Relaxed structures: TiCo2Al

Superlattices of TiCo2Al and TaCo2Al were built with (001) interfaces. Each has n planes of Ti and then n of Ta, and n was varied. Each stands free: its atoms and lattice relaxed, so the two kinds of layer share one in-plane lattice. The two pure crystals are given unstrained, in the same structure.

TaTiCo4Al2 (P4/mmm), 2 + 2 superlattice, spin-polarized, relaxed in PBE (VASP):
{"group": "P4/mmm", "cell": {"a": 2.889, "c": 24.273}, "sites": [["Al", "1a", 0, 0, 0], ["Al", "1b", 0, 0, 0.5], ["Al", "2g", 0, 0, 0.2594], ["Co", "2h", 0.5, 0.5, 0.0597], ["Co", "2h", 0.5, 0.5, 0.2015], ["Co", "2h", 0.5, 0.5, 0.3217], ["Co", "2h", 0.5, 0.5, 0.4401], ["Ta", "2g", 0, 0, 0.1298], ["Ti", "2g", 0, 0, 0.3802]]}
